Relaxed structures: Pt3AuZn2

Films of Pt3AuZn2 with (110) faces were cut to different thicknesses. Each has the bulk's composition, and bare surfaces. The in-plane lattice was held at the bulk's, and all atoms relaxed.

Pt3AuZn2 (P4/mmm), relaxed in r2SCAN+SOC:
{"group": "P4/mmm", "cell": {"a": 2.851, "c": 10.96}, "sites": [["Au", "1d", 0.5, 0.5, 0.5], ["Pt", "1a", 0, 0, 0], ["Pt", "2g", 0, 0, 0.3131], ["Zn", "2h", 0.5, 0.5, 0.1594]]}

The (110) surface of Pt3AuZn2 (P4/mmm), 4.0 Å film, relaxed in r2SCAN:
12
Lattice="10.9177 0 0 0 4.0451 0 0 0 15.0123" pbc="T T F"
Zn 1.701 0 6.356
Zn 9.217 0 6.356
Au 5.459 0 6.496
Pt 0 2.023 6.571
Pt 3.338 2.023 6.619
Pt 7.58 2.023 6.619
Pt 0 0 8.441
Pt 3.338 0 8.393
Pt 7.58 0 8.393
Au 5.459 2.023 8.516
Zn 1.701 2.023 8.656
Zn 9.217 2.023 8.656

The (110) surface of Pt3AuZn2 (P4/mmm), 4.0 Å film, relaxed in PBEsol:
12
Lattice="10.8344 0 0 0 4.0246 0 0 0 15.0123" pbc="T T F"
Zn 1.702 0 6.353
Zn 9.132 0 6.353
Au 5.417 0 6.485
Pt 0 2.012 6.587
Pt 3.353 2.012 6.629
Pt 7.482 2.012 6.629
Pt 0 0 8.425
Pt 3.353 0 8.383
Pt 7.482 0 8.383
Au 5.417 2.012 8.528
Zn 1.702 2.012 8.659
Zn 9.132 2.012 8.659

The (110) surface of Pt3AuZn2 (P4/mmm), 6.0 Å film, relaxed in r2SCAN:
18
Lattice="10.9177 0 0 0 4.0451 0 0 0 17.0245" pbc="T T F"
Zn 1.741 0 6.397
Au 5.459 0 6.436
Zn 9.177 0 6.397
Pt 0 2.023 6.564
Pt 3.404 2.023 6.628
Pt 7.513 2.023 6.628
Pt 0 0 8.512
Pt 3.382 0 8.512
Pt 7.536 0 8.512
Zn 1.694 2.023 8.512
Au 5.459 2.023 8.512
Zn 9.223 2.023 8.512
Pt 3.404 2.023 10.397
Pt 7.513 2.023 10.397
Pt 0 2.023 10.46
Zn 1.741 0 10.627
Au 5.459 0 10.589
Zn 9.177 0 10.627

The (110) surface of Pt3AuZn2 (P4/mmm), 6.0 Å film, relaxed in PBEsol:
18
Lattice="10.8344 0 0 0 4.0246 0 0 0 17.0245" pbc="T T F"
Zn 1.731 0 6.397
Zn 9.103 0 6.397
Au 5.417 0 6.457
Pt 0 2.012 6.572
Pt 3.398 2.012 6.638
Pt 7.437 2.012 6.638
Pt 0 0 8.512
Pt 3.37 0 8.512
Pt 7.464 0 8.512
Zn 1.685 2.012 8.512
Au 5.417 2.012 8.512
Zn 9.149 2.012 8.512
Pt 3.398 2.012 10.387
Pt 7.437 2.012 10.387
Pt 0 2.012 10.452
Zn 1.731 0 10.628
Au 5.417 0 10.568
Zn 9.103 0 10.628

The (110) surface of Pt3AuZn2 (P4/mmm), 8.0 Å film, relaxed in r2SCAN:
24
Lattice="10.9177 0 0 0 4.0451 0 0 0 19.0368" pbc="T T F"
Zn 1.752 0 6.393
Au 5.459 0 6.42
Zn 9.165 0 6.393
Pt 0 2.023 6.583
Pt 3.398 2.023 6.616
Pt 7.52 2.023 6.616
Pt 0 0 8.503
Pt 3.407 0 8.516
Pt 7.511 0 8.516
Zn 1.722 2.023 8.534
Au 5.459 2.023 8.482
Zn 9.195 2.023 8.534
Zn 1.722 0 10.503
Zn 9.195 0 10.503
Pt 0 2.023 10.533
Pt 3.407 2.023 10.521
Pt 7.511 2.023 10.521
Au 5.459 0 10.555
Pt 3.398 0 12.421
Pt 7.52 0 12.421
Pt 0 0 12.454
Zn 1.752 2.023 12.644
Au 5.459 2.023 12.617
Zn 9.165 2.023 12.644

The (110) surface of Pt3AuZn2 (P4/mmm), 8.0 Å film, relaxed in PBEsol:
24
Lattice="10.8344 0 0 0 4.0246 0 0 0 19.0368" pbc="T T F"
Zn 1.744 0 6.391
Zn 9.091 0 6.391
Au 5.417 0 6.455
Pt 0 2.012 6.592
Pt 3.392 2.012 6.635
Pt 7.442 2.012 6.635
Pt 0 0 8.502
Pt 3.39 0 8.519
Pt 7.444 0 8.519
Zn 1.708 2.012 8.539
Au 5.417 2.012 8.501
Zn 9.126 2.012 8.539
Zn 1.708 0 10.497
Au 5.417 0 10.535
Zn 9.126 0 10.497
Pt 0 2.012 10.535
Pt 3.39 2.012 10.518
Pt 7.444 2.012 10.518
Pt 0 0 12.445
Pt 3.392 0 12.402
Pt 7.442 0 12.402
Zn 1.744 2.012 12.645
Au 5.417 2.012 12.582
Zn 9.091 2.012 12.645

The (110) surface of Pt3AuZn2 (P4/mmm), 10.1 Å film, relaxed in r2SCAN:
30
Lattice="10.9177 0 0 0 4.0451 0 0 0 21.0491" pbc="T T F"
Zn 1.756 0 6.412
Au 5.459 0 6.43
Zn 9.162 0 6.412
Pt 0 2.023 6.577
Pt 3.407 2.023 6.605
Pt 7.511 2.023 6.605
Pt 0 0 8.5
Pt 3.404 0 8.518
Pt 7.513 0 8.518
Zn 1.725 2.023 8.519
Au 5.459 2.023 8.491
Zn 9.192 2.023 8.519
Zn 1.734 0 10.525
Au 5.459 0 10.525
Zn 9.183 0 10.525
Pt 0 2.023 10.525
Pt 3.402 2.023 10.525
Pt 7.515 2.023 10.525
Pt 0 0 12.549
Pt 3.404 0 12.531
Pt 7.513 0 12.531
Zn 1.725 2.023 12.53
Zn 9.192 2.023 12.53
Au 5.459 2.023 12.558
Pt 3.407 2.023 14.444
Pt 7.511 2.023 14.444
Pt 0 2.023 14.472
Zn 1.756 0 14.637
Au 5.459 0 14.619
Zn 9.162 0 14.637

The (110) surface of Pt3AuZn2 (P4/mmm), 10.1 Å film, relaxed in PBEsol:
30
Lattice="10.8344 0 0 0 4.0246 0 0 0 21.0491" pbc="T T F"
Zn 1.747 0 6.418
Zn 9.087 0 6.418
Au 5.417 0 6.468
Pt 0 2.012 6.594
Pt 3.403 2.012 6.628
Pt 7.432 2.012 6.628
Pt 0 0 8.505
Pt 3.393 0 8.525
Pt 7.442 0 8.525
Zn 1.715 2.012 8.529
Au 5.417 2.012 8.515
Zn 9.119 2.012 8.529
Zn 1.722 0 10.525
Au 5.417 0 10.525
Zn 9.113 0 10.525
Pt 0 2.012 10.525
Pt 3.388 2.012 10.525
Pt 7.447 2.012 10.525
Pt 0 0 12.544
Pt 3.393 0 12.524
Pt 7.442 0 12.524
Zn 1.715 2.012 12.521
Au 5.417 2.012 12.534
Zn 9.119 2.012 12.521
Pt 3.403 2.012 14.422
Pt 7.432 2.012 14.422
Pt 0 2.012 14.455
Zn 1.747 0 14.631
Au 5.417 0 14.581
Zn 9.087 0 14.631

The (110) surface of Pt3AuZn2 (P4/mmm), 10.1 Å film, relaxed in r2SCAN+SOC:
30
Lattice="10.9508 0 0 0 4.0335 0 0 0 21.0491" pbc="T T F"
Zn 1.76 0 6.42
Au 5.475 0 6.446
Zn 9.191 0 6.42
Pt 0 2.017 6.595
Pt 3.431 2.017 6.615
Pt 7.52 2.017 6.615
Pt 0 0 8.508
Pt 3.429 0 8.517
Pt 7.522 0 8.517
Zn 1.736 2.017 8.527
Au 5.475 2.017 8.498
Zn 9.215 2.017 8.527
Zn 1.746 0 10.525
Au 5.475 0 10.525
Zn 9.205 0 10.525
Pt 0 2.017 10.525
Pt 3.427 2.017 10.525
Pt 7.524 2.017 10.525
Pt 0 0 12.541
Pt 3.429 0 12.532
Pt 7.522 0 12.532
Zn 1.736 2.017 12.522
Zn 9.215 2.017 12.522
Au 5.475 2.017 12.551
Pt 3.431 2.017 14.434
Pt 7.52 2.017 14.434
Pt 0 2.017 14.454
Zn 1.76 0 14.629
Au 5.475 0 14.603
Zn 9.191 0 14.629
